Relaxed structures: TiMn3Ir2Al2

In TiMn3Ir2Al2, one Mn atom in 12 (14-fold site) was replaced by Co or Mo. All runs used one cell of 32 atoms, in which the atoms and the lattice relaxed.

Co substituting for Mn (14-fold site) in TiMn3Ir2Al2 (P-4m2), 1 in 12, spin-polarized, relaxed in PBEsol (doubtful):
32
Lattice="0 8.3307 0 -8.3253 0 0 4.1627 4.1653 5.8996" pbc="T T T"
Al -6.254 2.083 0.008
Al -2.072 2.083 0.008
Al -6.244 6.248 0.003
Al -2.082 6.248 0.003
Co 0 2.083 1.529
Ir -6.241 4.163 1.488
Ir -2.084 4.163 1.488
Mn -4.163 6.248 1.542
Ir -6.241 8.333 1.488
Ir -2.084 8.333 1.488
Mn -4.163 2.083 1.558
Mn 0 6.248 1.551
Al 0 4.153 2.944
Al 0 8.343 2.944
Al -4.163 4.174 2.951
Mn -2.078 6.248 2.952
Mn 2.078 6.248 2.952
Al -4.163 8.322 2.951
Mn -6.23 10.413 2.96
Mn -2.096 10.413 2.96
Mn -2.084 4.165 4.352
Mn 2.084 4.165 4.352
Ir -4.163 6.248 4.415
Ir 0 6.248 4.41
Mn -2.084 8.331 4.352
Mn 2.084 8.331 4.352
Ir -4.163 10.413 4.408
Ir 0 10.413 4.412
Ti 0 4.173 5.892
Ti -4.163 8.34 5.894
Ti 0 8.323 5.892
Ti -4.163 12.487 5.894

Mo substituting for Mn (14-fold site) in TiMn3Ir2Al2 (P-4m2), 1 in 12, spin-polarized, relaxed in PBEsol (doubtful):
32
Lattice="0 8.3869 0 -8.3759 0 0 4.188 4.1935 5.9287" pbc="T T T"
Ti -4.188 4.2 0.006
Ti -4.188 8.38 0.006
Ir -6.271 4.209 1.494
Ir -2.105 4.209 1.494
Ir -6.271 8.372 1.494
Ir -2.105 8.372 1.494
Mn -4.188 2.097 1.556
Mo 0 2.097 1.558
Mn -4.188 6.29 1.568
Mn 0 6.29 1.553
Al -4.188 4.185 2.965
Al 0 4.238 2.99
Mn -6.28 6.29 2.962
Mn -2.096 6.29 2.962
Al 0 8.342 2.99
Al -4.188 8.395 2.965
Mn -6.269 10.484 2.972
Mn -2.107 10.484 2.972
Mn -2.094 4.192 4.369
Mn 2.094 4.192 4.369
Ir -4.188 6.29 4.418
Ir 0 6.29 4.446
Mn -2.094 8.389 4.369
Mn 2.094 8.389 4.369
Ir -4.188 10.484 4.438
Ir 0 10.484 4.457
Al -2.069 6.29 5.904
Al 2.069 6.29 5.904
Ti -4.188 8.407 5.911
Al -2.094 10.484 5.926
Al 2.094 10.484 5.926
Ti -4.188 12.56 5.911
